Ge7Si5C2 (R3m)

The starting structure is that of Ge (Fd-3m), with 5/14 of the Ge replaced by Si and 1/7 of the Ge replaced by C in one ordered arrangement.

Our DFT code relaxed the cell in r2SCAN, with our DFT code's soft PAW datasets, plane waves to 500 eV, Gaussian smearing of 0.1 eV. A copy was also relaxed with PBEsol (our DFT code) and the machine-learned potential MACE-MPA-0.

Computing times, on virtual CPUs of a shared AMD EPYC server
Method | k-points | One run
r2SCAN (our DFT code) | 9×9×9 | 2.9 min on 2 CPUs
r2SCAN (VASP) | 9×9×9 | not given
PBEsol (our DFT code) | 9×9×9 | 3.1 min on 1 CPU
v2-sregTM (VASP) | 9×9×9 | not given
LAK (VASP) | 9×9×9 | not given
HSE06 (our DFT code) | 9×9×9 | 2.6 min on 16 CPUs
HISS (our DFT code) | 9×9×9 | 2 min on 16 CPUs
MACE-MPA-0 | n/a | under 1 s on 1 CPU
One run is the wall time to compute the 14-atom cell from scratch, at fixed geometry with those k-points, plus any analysis of its bands, orbitals and charges, which differs between methods.

The formation energy's elemental references include diamond-cubic C. The hardness isn't simulated, but is estimated as 0.151 times the shear modulus, by Teter's empirical rule. In tests on known covalent crystals, that was typically within 20% of the measured hardness, and at times 50% off. It leaves out the hardening of real samples by alloying, dopants and other defects. The density of states is a broadened average over interpolated bands, and can be 20% or more from the value at the Fermi level itself.

The crystal is trigonal (R3m). Its primitive cell in fractional coordinates:
a, b, c = 3.738, 3.738, 21.69 Å; α, β, γ = 94.94°, 94.94°, 60°
C 0.8581 0.8581 0.5743
C 0.7149 0.7149 0.1448
Si 0.2851 0.2851 0.8553
Si 0.6057 0.6057 0.817
Si 0.5695 0.5695 0.7084
Si 0.4265 0.4265 0.2795
Si 0.0399 0.0399 0.1197
Ge 0.0032 0.0032 0.0096
Ge 0.322 0.322 0.9659
Ge 0.889 0.889 0.6671
Ge 0.1823 0.1823 0.5469
Ge 0.1445 0.1445 0.4335
Ge 0.4632 0.4632 0.3897
Ge 0.7461 0.7461 0.2383

At 0 K, PBEsol finds no imaginary vibration at the zone centre. In r2SCAN it is unstable against its elements.

Method | Formation energy (eV/atom) | Bulk modulus (GPa) | Vickers hardness estimate (GPa) | Density of states within 0.4 eV of E_F (states/eV per atom)
r2SCAN | 0.356 | n/a | n/a | 0.07
PBEsol | 0.357 | 90 | 8.3 | 0.13
MACE-MPA-0 | 0.310 | 81 | 5.7 | n/a